Crystal record: Pt4PdNi5 (P4/mmm)

The starting structure is a calculated one from the Alexandria database (agm003638980).

Structure relaxed by r2SCAN in our DFT code. Also run on that structure: the hybrid HSE06 (our DFT code). Relaxed separately: PBEsol (our DFT code) and the machine-learned potential MACE-MPA-0.

Computing times, on virtual CPUs of a shared AMD EPYC server
Method | k-points | One run
r2SCAN (our DFT code) | 12×12×2 | 1.7 min on 2 CPUs
r2SCAN (VASP) | 12×12×2 | not given
PBEsol (our DFT code) | 12×12×2 | 1.9 min on 1 CPU
r2SCAN (our DFT code, second run) | 12×12×2 | 77 s on 2 CPUs
HSE06 (our DFT code) | 11×11×2 | 48 s on 12 CPUs
MACE-MPA-0 | n/a | under 1 s on 1 CPU
One run is the wall time to compute the 10-atom cell from scratch, at fixed geometry with those k-points, plus any analysis of its bands, orbitals and charges, which differs between methods.

r2SCAN tends to overstate a metal's moments. HSE06 tends to make a metal's bands too wide and its moments too large, so a GGA is often nearer to measurement. The density of states is a broadened average over interpolated bands, and can be 20% or more from the value at the Fermi level itself. Bulk Pt4PdNi5 was computed with parallel spins. At its relaxed geometry under PBEsol, one antiparallel start ends within 15 meV per magnetic atom, so the true order is left open. That test may not hold for r2SCAN, which finds much larger moments.

The crystal is tetragonal (P4/mmm). Its primitive cell in extended XYZ format, in Å:
10
Lattice="2.7099 0 0 0 2.7099 0 0 0 17.7987" pbc="T T T"
Ni 0 0 0
Ni 0 0 3.569
Ni 0 0 14.23
Ni 0 0 7.121
Ni 0 0 10.678
Pd 1.355 1.355 8.899
Pt 1.355 1.355 1.783
Pt 1.355 1.355 16.015
Pt 1.355 1.355 5.357
Pt 1.355 1.355 12.441

Property | r2SCAN | HSE06 | PBEsol | MACE-MPA-0
Formation energy (eV/atom) | −0.099 | n/a | −0.060 | −0.070
Spin moment per atom (μB) | 0.64 | 0.74 | 0.52 | n/a
Volume per atom (Å³) | 13.07 | n/a | 12.80 | 13.36
Bulk modulus (GPa) | n/a | n/a | 242 | 214
Density of states at E_F (states/eV per atom) | 1.04 | 0.36 | 1.53 | n/a
Shear modulus (GPa) | n/a | n/a | 101 | 83
Debye temperature from elasticity (K) | n/a | n/a | 366 | 335

It has no band gap in r2SCAN, and the states at the Fermi level are mainly Ni d and Pt d. It has none in HSE06 either. The force field EAM disagrees on the shear modulus, giving 56 GPa.

At 0 K, PBEsol finds no imaginary vibration at the zone centre.